Crystal record: PdNiZn2 (P4/mmm)

The starting structure is that of NiZn (Pm-3m), with half of the Ni replaced by Pd in one ordered arrangement.

The geometry is from PBE (VASP, 450 eV cutoff) under symmetry constraints. Values from the machine-learned potential PET-OMat-S follow a separate relaxation.

Computing times, on virtual CPUs of a shared server
Method | k-points | One run
PBE (VASP) | 12×12×7 | not given
TPSS (Quantum ESPRESSO) | 12×12×7 | 4.3 min on 6 CPUs
PET-OMat-S | n/a | under 1 s on 1 CPU
One run is the wall time to compute the 4-atom cell from scratch, at fixed geometry with those k-points, plus any analysis of its bands, orbitals and charges, which differs between methods.

A machine-learned potential finds that this structure, once disturbed, distorts and gains at least 7 meV per atom. The density of states is a broadened average over interpolated bands, and can be 20% or more from the value at the Fermi level itself. The properties listed below are for a state with no moment on Ni. The Fermi velocity is from interpolated bands, which at times puts it 10 to 20% too low.

Tetragonal, P4/mmm (No. 123), with a = 3.033 Å, c = 5.780 Å
Ni 1a (0, 0, 0)
Zn 2h (1/2, 1/2, 0.232)
Pd 1b (0, 0, 1/2)

Property | PBE | PET-OMat-S
Formation energy (eV/atom) | −0.378 | −0.387
Volume per atom (Å³) | 13.29 | 13.24
Density of states at E_F (states/eV per atom) | 0.42 | n/a
Highest phonon at Γ (cm⁻¹) | 215 | 215
Mean Fermi velocity (10⁵ m/s) | 5.7 | n/a

It has no band gap in PBE. Local-orbital PBE in the program SIESTA has no result, as it relaxes the parent to another structure.

At 0 K, PBE finds it unstable against strain.